Relaxed structures: ScIn2AlO6

A uniaxial stress strained ScIn2AlO6 along [0001]. Positive strain is tensile. The atoms and the rest of the lattice relaxed, so that the only stress is the imposed one.

ScIn2AlO6 (R3), -1% uniaxial strain along [0001], relaxed in PBEsol (Quantum ESPRESSO):
{"group": "R3", "cell": {"a": 5.277, "c": 13.82}, "sites": [["Al", "3a", 0, 0, 0.6508], ["In", "3a", 0, 0, 0.3618], ["In", "3a", 0, 0, 0.8668], ["O", "9b", 0.0008, 0.3803, 0.9156], ["O", "9b", 0.0269, 0.7277, 0.7428], ["Sc", "3a", 0, 0, 0.1453]]}

ScIn2AlO6 (R3), +1% uniaxial strain along [0001], relaxed in PBEsol (Quantum ESPRESSO):
{"group": "R3", "cell": {"a": 5.253, "c": 14.1}, "sites": [["Al", "3a", 0, 0, 0.3486], ["In", "3a", 0, 0, 0.1347], ["In", "3a", 0, 0, 0.6403], ["O", "9b", 0.0465, 0.334, 0.4171], ["O", "9b", 0.0604, 0.6937, 0.9236], ["Sc", "3a", 0, 0, 0.8542]]}

ScIn2AlO6 (R3), +2% uniaxial strain along [0001], relaxed in PBEsol (Quantum ESPRESSO):
{"group": "R3", "cell": {"a": 5.241, "c": 14.239}, "sites": [["Al", "3a", 0, 0, 0.6517], ["In", "3a", 0, 0, 0.3587], ["In", "3a", 0, 0, 0.8646], ["O", "9b", 0.0006, 0.3795, 0.9165], ["O", "9b", 0.0271, 0.7268, 0.7432], ["Sc", "3a", 0, 0, 0.146]]}

ScIn2AlO6 (R3), +2% uniaxial strain along [0001], other dimensions held, relaxed in PBEsol (Quantum ESPRESSO):
{"group": "R3", "cell": {"a": 5.265, "c": 14.239}, "sites": [["Al", "3a", 0, 0, 0.3484], ["In", "3a", 0, 0, 0.1354], ["In", "3a", 0, 0, 0.6413], ["O", "9b", 0.046, 0.3342, 0.4168], ["O", "9b", 0.0598, 0.6933, 0.9234], ["Sc", "3a", 0, 0, 0.8543]]}
